ZnNiCr4Se8 (F-43m)

This crystal was derived from CuCr2Se4 (Fd-3m) by replacing Cu by Ni, then replacing 50% of the Ni by Zn in an ordered pattern.

Method
PBE: plane-wave DFT (VASP), gave the structure
PET-OMat-S: machine-learned potential, relaxed for itself
r2SCAN: meta-GGA DFT (GPAW), at the PBE geometry

Computing times, on virtual CPUs of a shared server
Method | k-points | One run
PBE (VASP) | 5×5×5 | not given
r2SCAN (GPAW) | 5×5×5 | 21 min on 8 CPUs
PET-OMat-S | n/a | under 1 s on 1 CPU
One run is the wall time to compute the 14-atom cell from scratch, at fixed geometry with those k-points, plus any analysis of its bands, orbitals and charges, which differs between methods.

The density of states is a broadened average over interpolated bands, and can be 20% or more from the value at the Fermi level itself. The spins were started parallel, and another order may lie lower.

Structure
The crystal is cubic (F-43m). Its primitive cell in POSCAR format:
ZnNiCr4Se8
1.0
5.2231 3.6933 3.6933
5.2231 3.6933 -3.6933
0 7.3865 0
Cr Zn Ni Se
4 1 1 8
Direct
0.6228 0.6228 0.6228
0.1315 0.6228 0.6228
0.6228 0.1315 0.6228
0.6228 0.6228 0.1315
0 0 0
0.25 0.25 0.25
0.3807 0.3807 0.3807
0.4065 0.8645 0.8645
0.8645 0.4065 0.8645
0.8645 0.8645 0.4065
0.3807 0.858 0.3807
0.3807 0.3807 0.858
0.858 0.3807 0.3807
0.8645 0.8645 0.8645

Stability
At 0 K, PET-OMat-S finds no imaginary vibration at the zone centre. Its PBE energy of mixing from NiCr2Se4 and ZnCr2Se4 in the Fd-3m structure is +9 meV/atom.

Properties
Property | Method and value
Formation energy (eV/atom) | PET-OMat-S gives −0.518
Spin moment per atom (μB) | r2SCAN gives 0.95
Volume per atom (Å³) | PET-OMat-S gives 20.39
Bulk modulus (GPa) | PET-OMat-S gives 70
Density of states within 0.4 eV of E_F (states/eV per atom) | r2SCAN gives 0.38